Relaxed structures: In2ScGaO6

One point defect at a time was put into In2ScGaO6: Sc vacancy; Ga interstitial; In interstitial. The perfect cell has 40 atoms. Its lattice was held, and the atoms relaxed.

A neutral Sc vacancy in In2ScGaO6 (R3), 40-atom cell, spin-polarized, relaxed in PBEsol:
{"group": "R3", "cell": {"a": 10.648, "c": 14.15}, "sites": [["Ga", "3a", 0, 0, 0.2773], ["Ga", "9b", 0.0048, 0.5033, 0.2774], ["In", "3a", 0, 0, 0.4918], ["In", "3a", 0, 0, 0.9709], ["In", "9b", 0.0036, 0.4998, 0.9912], ["In", "9b", 0.0073, 0.5013, 0.4941], ["O", "9b", 0.021, 0.1722, 0.2134], ["O", "9b", 0.0221, 0.6743, 0.2116], ["O", "9b", 0.0233, 0.3429, 0.7132], ["O", "9b", 0.0302, 0.8242, 0.7089], ["O", "9b", 0.1521, 0.1381, 0.3761], ["O", "9b", 0.1542, 0.4786, 0.2158], ["O", "9b", 0.159, 0.6817, 0.7084], ["O", "9b", 0.1732, 0.0222, 0.8843], ["Sc", "9b", 0.0023, 0.5027, 0.7765]]}

A neutral Ga interstitial in In2ScGaO6 (R3), 40-atom cell, relaxed in PBEsol:
{"group": "R3", "cell": {"a": 10.648, "c": 14.15}, "sites": [["Ga", "3a", 0, 0, 0.1382], ["Ga", "3a", 0, 0, 0.3122], ["Ga", "9b", 0, 0.5034, 0.2775], ["In", "3a", 0, 0, 0.5191], ["In", "3a", 0, 0, 0.9732], ["In", "9b", 0.0075, 0.5069, 0.4902], ["In", "9b", 0.167, 0.3373, 0.3246], ["O", "9b", 0.0039, 0.8561, 0.3875], ["O", "9b", 0.0137, 0.1589, 0.2153], ["O", "9b", 0.0265, 0.8528, 0.7025], ["O", "9b", 0.0275, 0.6783, 0.2124], ["O", "9b", 0.0308, 0.3494, 0.7087], ["O", "9b", 0.1263, 0.6775, 0.7042], ["O", "9b", 0.142, 0.4691, 0.2136], ["O", "9b", 0.1652, 0.0255, 0.8731], ["Sc", "3a", 0, 0, 0.7703], ["Sc", "9b", 0.168, 0.8284, 0.1068]]}

A neutral In interstitial in In2ScGaO6 (R3), 40-atom cell, relaxed in PBEsol:
{"group": "R3", "cell": {"a": 10.648, "c": 14.15}, "sites": [["Ga", "3a", 0, 0, 0.2579], ["Ga", "9b", 0.1664, 0.3416, 0.6191], ["In", "3a", 0, 0, 0.0202], ["In", "3a", 0, 0, 0.4499], ["In", "3a", 0, 0, 0.6211], ["In", "9b", 0.0053, 0.5029, 0.9941], ["In", "9b", 0.1624, 0.8285, 0.8352], ["O", "9b", 0.0016, 0.6973, 0.5484], ["O", "9b", 0.0158, 0.8499, 0.719], ["O", "9b", 0.0246, 0.338, 0.7204], ["O", "9b", 0.0259, 0.1698, 0.2042], ["O", "9b", 0.1258, 0.4527, 0.2219], ["O", "9b", 0.1479, 0.6849, 0.7159], ["O", "9b", 0.1517, 0.0024, 0.8991], ["O", "9b", 0.1678, 0.1363, 0.3559], ["Sc", "3a", 0, 0, 0.8131], ["Sc", "9b", 0.1644, 0.3367, 0.114]]}
